Relaxed structures: SnGe3

In SnGe3, every Sn atom was replaced by Si or Pb. Each began in the structure of SnGe3, and the atoms and the lattice relaxed within its symmetry.

SnGe3 (R3m), relaxed in optB86b-vdW (VASP):
{"group": "R3m", "cell": {"a": 4.228, "c": 41.56}, "sites": [["Ge", "3a", 0, 0, 0.0621], ["Ge", "3a", 0, 0, 0.2479], ["Ge", "3a", 0, 0, 0.308], ["Ge", "3a", 0, 0, 0.5023], ["Ge", "3a", 0, 0, 0.5626], ["Ge", "3a", 0, 0, 0.8168], ["Sn", "3a", 0, 0, 0.7523], ["Sn", "3a", 0, 0, 0.998]]}

SnGe3 (R3m), relaxed in HSE06 (our DFT code):
{"group": "R3m", "cell": {"a": 4.183, "c": 41.018}, "sites": [["Ge", "3a", 0, 0, 0.1831], ["Ge", "3a", 0, 0, 0.4374], ["Ge", "3a", 0, 0, 0.4977], ["Ge", "3a", 0, 0, 0.692], ["Ge", "3a", 0, 0, 0.752], ["Ge", "3a", 0, 0, 0.9378], ["Sn", "3a", 0, 0, 0.0021], ["Sn", "3a", 0, 0, 0.2478]]}

SnGe3 (R3m), relaxed in HISS (our DFT code):
{"group": "R3m", "cell": {"a": 4.149, "c": 40.725}, "sites": [["Ge", "3a", 0, 0, 0.0622], ["Ge", "3a", 0, 0, 0.2481], ["Ge", "3a", 0, 0, 0.3081], ["Ge", "3a", 0, 0, 0.5024], ["Ge", "3a", 0, 0, 0.5626], ["Ge", "3a", 0, 0, 0.8168], ["Sn", "3a", 0, 0, 0.7521], ["Sn", "3a", 0, 0, 0.9979]]}

SnGe3 (R3m), relaxed in LDA (CP2K):
{"group": "R3m", "cell": {"a": 4.111, "c": 40.285}, "sites": [["Ge", "3a", 0, 0, 0.1832], ["Ge", "3a", 0, 0, 0.4374], ["Ge", "3a", 0, 0, 0.4977], ["Ge", "3a", 0, 0, 0.6919], ["Ge", "3a", 0, 0, 0.752], ["Ge", "3a", 0, 0, 0.9377], ["Sn", "3a", 0, 0, 0.0021], ["Sn", "3a", 0, 0, 0.2479]]}

SiGe3 (R3m), relaxed in optB86b-vdW (VASP):
{"group": "R3m", "cell": {"a": 4.015, "c": 39.354}, "sites": [["Ge", "3a", 0, 0, 0.1892], ["Ge", "3a", 0, 0, 0.4376], ["Ge", "3a", 0, 0, 0.5008], ["Ge", "3a", 0, 0, 0.6858], ["Ge", "3a", 0, 0, 0.7492], ["Ge", "3a", 0, 0, 0.9375], ["Si", "3a", 0, 0, 0.2507], ["Si", "3a", 0, 0, 0.9992]]}

SiGe3 (R3m), relaxed in HSE06 (our DFT code):
{"group": "R3m", "cell": {"a": 3.972, "c": 38.918}, "sites": [["Ge", "3a", 0, 0, 0.0625], ["Ge", "3a", 0, 0, 0.2506], ["Ge", "3a", 0, 0, 0.3139], ["Ge", "3a", 0, 0, 0.4993], ["Ge", "3a", 0, 0, 0.5625], ["Ge", "3a", 0, 0, 0.8111], ["Si", "3a", 0, 0, 0.0007], ["Si", "3a", 0, 0, 0.7494]]}

SiGe3 (R3m), relaxed in HISS (our DFT code):
{"group": "R3m", "cell": {"a": 3.946, "c": 38.662}, "sites": [["Ge", "3a", 0, 0, 0.1888], ["Ge", "3a", 0, 0, 0.4375], ["Ge", "3a", 0, 0, 0.5006], ["Ge", "3a", 0, 0, 0.6862], ["Ge", "3a", 0, 0, 0.7494], ["Ge", "3a", 0, 0, 0.9375], ["Si", "3a", 0, 0, 0.2506], ["Si", "3a", 0, 0, 0.9994]]}

SiGe3 (R3m), relaxed in LDA (CP2K):
{"group": "R3m", "cell": {"a": 3.914, "c": 38.351}, "sites": [["Ge", "3a", 0, 0, 0.0625], ["Ge", "3a", 0, 0, 0.2505], ["Ge", "3a", 0, 0, 0.3137], ["Ge", "3a", 0, 0, 0.4995], ["Ge", "3a", 0, 0, 0.5625], ["Ge", "3a", 0, 0, 0.8113], ["Si", "3a", 0, 0, 0.0005], ["Si", "3a", 0, 0, 0.7495]]}

PbGe3 (R3m), relaxed in optB86b-vdW (VASP):
{"group": "R3m", "cell": {"a": 4.291, "c": 42.684}, "sites": [["Ge", "3a", 0, 0, 0.1809], ["Ge", "3a", 0, 0, 0.4377], ["Ge", "3a", 0, 0, 0.4966], ["Ge", "3a", 0, 0, 0.6948], ["Ge", "3a", 0, 0, 0.7533], ["Ge", "3a", 0, 0, 0.9383], ["Pb", "3a", 0, 0, 0.0025], ["Pb", "3a", 0, 0, 0.246]]}

PbGe3 (R3m), relaxed in HSE06 (our DFT code):
{"group": "R3m", "cell": {"a": 4.241, "c": 41.949}, "sites": [["Ge", "3a", 0, 0, 0.1813], ["Ge", "3a", 0, 0, 0.4375], ["Ge", "3a", 0, 0, 0.4967], ["Ge", "3a", 0, 0, 0.6942], ["Ge", "3a", 0, 0, 0.7529], ["Ge", "3a", 0, 0, 0.9381], ["Pb", "3a", 0, 0, 0.0027], ["Pb", "3a", 0, 0, 0.2466]]}

PbGe3 (R3m), relaxed in HISS (our DFT code):
{"group": "R3m", "cell": {"a": 4.21, "c": 41.465}, "sites": [["Ge", "3a", 0, 0, 0.062], ["Ge", "3a", 0, 0, 0.2473], ["Ge", "3a", 0, 0, 0.3062], ["Ge", "3a", 0, 0, 0.5032], ["Ge", "3a", 0, 0, 0.5625], ["Ge", "3a", 0, 0, 0.8185], ["Pb", "3a", 0, 0, 0.7531], ["Pb", "3a", 0, 0, 0.9973]]}

PbGe3 (R3m), relaxed in LDA (CP2K):
{"group": "R3m", "cell": {"a": 4.153, "c": 40.998}, "sites": [["Ge", "3a", 0, 0, 0.1818], ["Ge", "3a", 0, 0, 0.4375], ["Ge", "3a", 0, 0, 0.497], ["Ge", "3a", 0, 0, 0.6936], ["Ge", "3a", 0, 0, 0.7527], ["Ge", "3a", 0, 0, 0.938], ["Pb", "3a", 0, 0, 0.0025], ["Pb", "3a", 0, 0, 0.2469]]}

PbGe3 (R3m), held on the lattice of SnGe3, relaxed in optB86b-vdW (VASP):
{"group": "R3m", "cell": {"a": 4.228, "c": 41.557}, "sites": [["Ge", "3a", 0, 0, 0.0619], ["Ge", "3a", 0, 0, 0.2463], ["Ge", "3a", 0, 0, 0.3053], ["Ge", "3a", 0, 0, 0.5031], ["Ge", "3a", 0, 0, 0.5625], ["Ge", "3a", 0, 0, 0.8194], ["Pb", "3a", 0, 0, 0.7541], ["Pb", "3a", 0, 0, 0.9974]]}

PbGe3 (R3m), held on the lattice of SnGe3, relaxed in HSE06 (our DFT code):
{"group": "R3m", "cell": {"a": 4.183, "c": 41.017}, "sites": [["Ge", "3a", 0, 0, 0.062], ["Ge", "3a", 0, 0, 0.2469], ["Ge", "3a", 0, 0, 0.306], ["Ge", "3a", 0, 0, 0.503], ["Ge", "3a", 0, 0, 0.5626], ["Ge", "3a", 0, 0, 0.8188], ["Pb", "3a", 0, 0, 0.7534], ["Pb", "3a", 0, 0, 0.9973]]}

PbGe3 (R3m), held on the lattice of SnGe3, relaxed in HISS (our DFT code):
{"group": "R3m", "cell": {"a": 4.149, "c": 40.734}, "sites": [["Ge", "3a", 0, 0, 0.062], ["Ge", "3a", 0, 0, 0.2471], ["Ge", "3a", 0, 0, 0.3062], ["Ge", "3a", 0, 0, 0.503], ["Ge", "3a", 0, 0, 0.5626], ["Ge", "3a", 0, 0, 0.8186], ["Pb", "3a", 0, 0, 0.7533], ["Pb", "3a", 0, 0, 0.9973]]}

PbGe3 (R3m), held on the lattice of SnGe3, relaxed in LDA (CP2K):
{"group": "R3m", "cell": {"a": 4.111, "c": 40.284}, "sites": [["Ge", "3a", 0, 0, 0.1817], ["Ge", "3a", 0, 0, 0.4374], ["Ge", "3a", 0, 0, 0.4972], ["Ge", "3a", 0, 0, 0.6935], ["Ge", "3a", 0, 0, 0.7528], ["Ge", "3a", 0, 0, 0.9379], ["Pb", "3a", 0, 0, 0.0025], ["Pb", "3a", 0, 0, 0.2469]]}
